Relaxed structures: Sb4AsTe4Br

Sheets with different numbers of (100) layers were taken from layered Sb4AsTe4Br, stacked as in the bulk. Indices refer to the conventional cell of the ordered crystal (Cm). Each sheet stands free in vacuum, and its atoms and in-plane lattice relaxed.

A sheet of Sb4AsTe4Br (Cm), 1 layer, relaxed in PBE+D3(BJ) (GPAW):
10
Lattice="7.1711 0 0 0 4.162 0 0 0 20.4012" pbc="T T F"
Te 4.824 0 6.506
Te 1.185 2.081 6.457
Sb 2.345 0 8.174
Sb 6.048 2.081 8.327
Te 0.042 0 10.213
Te 3.565 2.081 10.38
Sb 4.589 0 12.29
Sb 1.333 2.081 12.425
As 2.43 0 13.867
Br 5.909 2.081 14.036

A sheet of Sb4AsTe4Br (Cm), 2 layers, relaxed in PBE+D3(BJ) (GPAW):
20
Lattice="7.2104 0 0 0 4.1752 0 0 0 30.295" pbc="T T F"
Te 1.197 2.088 6.405
Te 4.862 0 6.5
Sb 2.351 0 8.118
Sb 6.103 2.088 8.302
Te 0.066 0 10.204
Te 3.59 2.088 10.276
Sb 4.602 0 12.168
Sb 1.402 2.088 12.378
Br 5.996 2.088 13.848
As 2.493 0 13.862
Te 7.206 0 16.446
Te 3.573 2.088 16.444
Sb 1.124 2.088 18.169
Sb 4.838 0 18.257
Te 5.998 2.088 20.151
Te 2.365 0 20.349
Sb 3.38 2.088 22.258
Sb 0.115 0 22.359
As 1.199 2.088 23.81
Br 4.706 0 23.98
